Ga4Al2P3Sb3 (Cm)

This crystal was derived from Ga4Al2P3As3 (Cm; itself made from GaP by substitution) by replacing As by Sb.

Method
We optimised the atoms and lattice with plane-wave PBE in VASP, keeping the symmetry. We then ran G0W0@PBE (VASP) and SCAN (GPAW) on the result. For comparison we relaxed it with the machine-learned potential MACE-MPA-0.

Computing times, on virtual CPUs of a shared server
Method | k-points | One run
PBE (VASP) | 6×6×3 | not given
SCAN (GPAW) | 6×6×3 | 32 min on 8 CPUs
HSE06@PBE (GPAW) | 4×4×2 | 6.6 min on 4 CPUs
G0W0@PBE (VASP) | 3×3×1 | not given
MACE-MPA-0 | n/a | under 1 s on 1 CPU
One run is the wall time to compute the 12-atom cell from scratch, at fixed geometry with those k-points, plus any analysis of its bands, orbitals and charges, which differs between methods.

The G0W0@PBE gap is rough, as its k-mesh is coarse. The formation energy's elemental references include orthorhombic P.

Properties
Property | Method and value
Band gap (eV) | PBE gives 0.13, G0W0@PBE gives 0.72, SCAN gives 0.34
Formation energy (eV/atom) | PBE gives −0.257, MACE-MPA-0 gives −0.285
Volume per atom (Å³) | PBE gives 25.12, MACE-MPA-0 gives 25.08
Bulk modulus (GPa) | MACE-MPA-0 gives 67
Harmonic-mean electron mass (m_e) | SCAN gives 0.092

The PBE gap is so narrow that the bands may be crossed or inverted.

Stability
At 0 K, MACE-MPA-0 finds no imaginary vibration in a supercell of 24 atoms.

Structure
The crystal is monoclinic, Cm (No. 8), with a = 15.360 Å, b = 4.134 Å, c = 9.875 Å, β = 106.0°. Its sites are Al 2a (0.8833, 0, 0.758), 2a (0.2224, 0, 0.443); P 2a (0.1543, 0, 0.192), 2a (0.8138, 0, 0.509), 2a (0.1008, 0, 0.561); Ga 2a (0.2678, 0, 0.068), 2a (0.5667, 0, 0.121), 2a (0.6125, 0, 0.696), 2a (0.9463, 0, 0.412); Sb 2a (0.4319, 0, 0.245), 2a (0.4903, 0, 0.840), 2a (0.7619, 0, 0.903).